Relaxed structures: SrSiS3

In SrSiS3, every Si atom was replaced by V, Ge or Sn. Each began in the structure of SrSiS3, and the atoms and the lattice relaxed within its symmetry.

SrSiS3 (Pm-3m), relaxed in LDA (GPAW):
{"group": "Pm-3m", "cell": {"a": 4.582}, "sites": [["S", "3c", 0, 0.5, 0.5], ["Si", "1b", 0.5, 0.5, 0.5], ["Sr", "1a", 0, 0, 0]]}

SrSiS3 (Pm-3m), relaxed in TM (VASP):
{"group": "Pm-3m", "cell": {"a": 4.623}, "sites": [["S", "3c", 0, 0.5, 0.5], ["Si", "1b", 0.5, 0.5, 0.5], ["Sr", "1a", 0, 0, 0]]}

SrSiS3 (Pm-3m), relaxed in HSE06 (VASP):
{"group": "Pm-3m", "cell": {"a": 4.632}, "sites": [["S", "3c", 0, 0.5, 0.5], ["Si", "1b", 0.5, 0.5, 0.5], ["Sr", "1a", 0, 0, 0]]}

SrSiS3 (Pm-3m), relaxed in vdW-DF2 (SIESTA):
{"group": "Pm-3m", "cell": {"a": 4.853}, "sites": [["S", "3c", 0, 0.5, 0.5], ["Si", "1b", 0.5, 0.5, 0.5], ["Sr", "1a", 0, 0, 0]]}

SrGeS3 (Pm-3m), unstable to distortion according to a learned potential, relaxed in r2SCAN (VASP):
{"group": "Pm-3m", "cell": {"a": 4.782}, "sites": [["Ge", "1b", 0.5, 0.5, 0.5], ["S", "3c", 0, 0.5, 0.5], ["Sr", "1a", 0, 0, 0]]}

SrGeS3 (Pm-3m), unstable to distortion according to a learned potential, relaxed in PBEsol (VASP):
{"group": "Pm-3m", "cell": {"a": 4.747}, "sites": [["Ge", "1b", 0.5, 0.5, 0.5], ["S", "3c", 0, 0.5, 0.5], ["Sr", "1a", 0, 0, 0]]}

SrGeS3 (Pm-3m), unstable to distortion according to a learned potential, relaxed in LDA (GPAW):
{"group": "Pm-3m", "cell": {"a": 4.709}, "sites": [["Ge", "1b", 0.5, 0.5, 0.5], ["S", "3c", 0, 0.5, 0.5], ["Sr", "1a", 0, 0, 0]]}

SrGeS3 (Pm-3m), unstable to distortion according to a learned potential, relaxed in TM (VASP):
{"group": "Pm-3m", "cell": {"a": 4.751}, "sites": [["Ge", "1b", 0.5, 0.5, 0.5], ["S", "3c", 0, 0.5, 0.5], ["Sr", "1a", 0, 0, 0]]}

SrGeS3 (Pm-3m), unstable to distortion according to a learned potential, relaxed in HSE06 (VASP):
{"group": "Pm-3m", "cell": {"a": 4.769}, "sites": [["Ge", "1b", 0.5, 0.5, 0.5], ["S", "3c", 0, 0.5, 0.5], ["Sr", "1a", 0, 0, 0]]}

SrGeS3 (Pm-3m), unstable to distortion according to a learned potential, relaxed in vdW-DF2 (SIESTA):
{"group": "Pm-3m", "cell": {"a": 5.025}, "sites": [["Ge", "1b", 0.5, 0.5, 0.5], ["S", "3c", 0, 0.5, 0.5], ["Sr", "1a", 0, 0, 0]]}

SrSnS3 (Pm-3m), unstable to distortion according to a learned potential, relaxed in r2SCAN (VASP):
{"group": "Pm-3m", "cell": {"a": 5.004}, "sites": [["S", "3c", 0, 0.5, 0.5], ["Sn", "1b", 0.5, 0.5, 0.5], ["Sr", "1a", 0, 0, 0]]}

SrSnS3 (Pm-3m), unstable to distortion according to a learned potential, relaxed in PBEsol (VASP):
{"group": "Pm-3m", "cell": {"a": 4.977}, "sites": [["S", "3c", 0, 0.5, 0.5], ["Sn", "1b", 0.5, 0.5, 0.5], ["Sr", "1a", 0, 0, 0]]}

SrSnS3 (Pm-3m), unstable to distortion according to a learned potential, relaxed in LDA (GPAW):
{"group": "Pm-3m", "cell": {"a": 4.93}, "sites": [["S", "3c", 0, 0.5, 0.5], ["Sn", "1b", 0.5, 0.5, 0.5], ["Sr", "1a", 0, 0, 0]]}

SrSnS3 (Pm-3m), unstable to distortion according to a learned potential, relaxed in TM (VASP):
{"group": "Pm-3m", "cell": {"a": 4.98}, "sites": [["S", "3c", 0, 0.5, 0.5], ["Sn", "1b", 0.5, 0.5, 0.5], ["Sr", "1a", 0, 0, 0]]}

SrSnS3 (Pm-3m), unstable to distortion according to a learned potential, relaxed in HSE06 (VASP):
{"group": "Pm-3m", "cell": {"a": 4.982}, "sites": [["S", "3c", 0, 0.5, 0.5], ["Sn", "1b", 0.5, 0.5, 0.5], ["Sr", "1a", 0, 0, 0]]}

SrSnS3 (Pm-3m), unstable to distortion according to a learned potential, relaxed in vdW-DF2 (SIESTA):
{"group": "Pm-3m", "cell": {"a": 5.237}, "sites": [["S", "3c", 0, 0.5, 0.5], ["Sn", "1b", 0.5, 0.5, 0.5], ["Sr", "1a", 0, 0, 0]]}

SrVS3 (Pm-3m), held on the lattice of SrSiS3, spin-polarized, relaxed in r2SCAN (VASP):
{"group": "Pm-3m", "cell": {"a": 4.655}, "sites": [["S", "3c", 0, 0.5, 0.5], ["Sr", "1a", 0, 0, 0], ["V", "1b", 0.5, 0.5, 0.5]]}

SrVS3 (Pm-3m), held on the lattice of SrSiS3, spin-polarized, relaxed in PBEsol (VASP):
{"group": "Pm-3m", "cell": {"a": 4.616}, "sites": [["S", "3c", 0, 0.5, 0.5], ["Sr", "1a", 0, 0, 0], ["V", "1b", 0.5, 0.5, 0.5]]}

SrVS3 (Pm-3m), held on the lattice of SrSiS3, spin-polarized, relaxed in LDA (GPAW):
{"group": "Pm-3m", "cell": {"a": 4.582}, "sites": [["S", "3c", 0, 0.5, 0.5], ["Sr", "1a", 0, 0, 0], ["V", "1b", 0.5, 0.5, 0.5]]}

SrVS3 (Pm-3m), held on the lattice of SrSiS3, spin-polarized, relaxed in TM (VASP):
{"group": "Pm-3m", "cell": {"a": 4.623}, "sites": [["S", "3c", 0, 0.5, 0.5], ["Sr", "1a", 0, 0, 0], ["V", "1b", 0.5, 0.5, 0.5]]}

SrVS3 (Pm-3m), held on the lattice of SrSiS3, spin-polarized, relaxed in vdW-DF2 (SIESTA):
{"group": "Pm-3m", "cell": {"a": 4.853}, "sites": [["S", "3c", 0, 0.5, 0.5], ["Sr", "1a", 0, 0, 0], ["V", "1b", 0.5, 0.5, 0.5]]}
